Orthorhombic NbVN2 from first principles

This crystal was derived from NbVN2 (P-6m2; itself made from NbN by substitution) by rearranging the V and Nb atoms into a pattern of space group Ama2.

We optimised the atoms and lattice with plane-wave PBEsol in GPAW, keeping the symmetry. We then ran r2SCAN (Quantum ESPRESSO) on the result. For comparison we relaxed it with the machine-learned potential MACE-MPA-0.

Computing times, on virtual CPUs of a shared server
Method | k-points | One run
PBEsol (GPAW) | 6×6×6 | 14 min on 8 CPUs
r2SCAN (Quantum ESPRESSO) | 6×6×6 | not given
MACE-MPA-0 | n/a | under 1 s on 1 CPU
One run is the wall time to compute the 16-atom cell from scratch, at fixed geometry with those k-points, plus any analysis of its bands, orbitals and charges, which differs between methods.

The density of states is a broadened average over interpolated bands, and can be 20% or more from the value at the Fermi level itself.

Orthorhombic, Ama2 (No. 40), with a = 5.322 Å, b = 9.933 Å, c = 5.716 Å
N 4a (0, 0, 0.990), 8c (0.003, 0.253, 0.251), 4a (0, 0, 0.508)
V 4b (1/4, 0.417, 0.252), 4b (1/4, 0.166, 0.000)
Nb 4b (1/4, 0.167, 0.501), 4b (3/4, 0.083, 0.247)

Property | PBEsol | MACE-MPA-0 | r2SCAN
Formation energy (eV/atom) | −1.255 | −0.980 | n/a
Volume per atom (Å³) | 9.44 | 9.76 | n/a
Density of states within 0.4 eV of E_F (states/eV per atom) | 0.33 | n/a | 0.26

It has no band gap in PBEsol, and the states at the Fermi level are mainly V d and Nb d.

At 0 K, MACE-MPA-0 finds it unstable, with imaginary vibration at the zone centre (down to 29i cm⁻¹). In PBEsol another ordering, of space group Pmmn, lies 4 meV/atom lower.